Crystal record: BaSrCu2Zn2 (P-3m1)

This crystal was modelled from BaSrAg2Zn2 (P-3m1) by replacing Ag by Cu.

r2SCAN: meta-GGA DFT (our DFT code), gave the structure
HSE06: hybrid DFT (our DFT code), relaxed for itself

Computing times, on virtual CPUs of a shared AMD EPYC server
Method | k-points | One run
r2SCAN (our DFT code) | 9×9×4 | 43 s on 1 CPU
r2SCAN+SOC (our DFT code) | 9×9×4 | 85 s on 1 CPU
HSE06 (our DFT code) | 7×7×3 | 65 s on 2 CPUs
One run is the wall time to compute the 6-atom cell from scratch, at fixed geometry with those k-points, plus any analysis of its bands, orbitals and charges, which differs between methods.

The plasma energy is the unscreened one, from the bands' slopes on the Fermi surface, which was sampled on a fine grid of its own, and not on the k-mesh. It is not the plasmon's energy, which is shifted by transitions between bands. Among metals that have been measured, Drude fits to optical data mostly come within 10% of such values for simple and noble metals. They are up to about 40% lower for transition metals and their compounds, and lower still for strongly correlated ones. The mean over directions is a root mean square, and can be far from the value in any one direction: here the values in the basal plane and along c differ by a factor of up to 1.8. The resistivity is only the part that phonons cause in a perfect, ordered crystal, by the Boltzmann equation with harmonic phonons and no thermal expansion. In tests, half of 74 compounds measured 1.1 to 2 times r2SCAN's value, or 1.2 to 2.1 times PBEsol's, in part from their defects. A quarter measured more, carbides often several times as much, and a few about a third less than was computed. The mean over directions is the inverse of the mean conductivity, and is near a polycrystal's value. HSE06 tends to make a metal's bands too wide and its moments too large, so a GGA is often nearer to measurement.

Formation energy (eV/atom): r2SCAN gives −0.117, HSE06 gives −0.107
Volume per atom (Å³): r2SCAN gives 24.95, HSE06 gives 26.01
Resistivity from phonons at 300 K (mean over directions), in μΩ cm: r2SCAN gives 19.3
Drude plasma energy (mean over directions), in eV: r2SCAN gives 4.61

It has no band gap in r2SCAN. It has none in HSE06 either. LDA in the program VASP disagrees on the volume per atom, giving 22.84 Å³.

At 0 K, r2SCAN finds no imaginary vibration in a supercell of 108 atoms.

data_BaSrCu2Zn2
_symmetry_space_group_name_H-M 'P-3m1'
_symmetry_Int_Tables_number 164
_cell_length_a 4.392
_cell_length_b 4.392
_cell_length_c 8.962
_cell_angle_alpha 90
_cell_angle_beta 90
_cell_angle_gamma 120
loop_
_atom_site_label
_atom_site_fract_x
_atom_site_fract_y
_atom_site_fract_z
Zn1 0.6667 0.3333 0.2643
Sr1 0 0 0.5
Cu1 0.3333 0.6667 0.2647
Ba1 0 0 0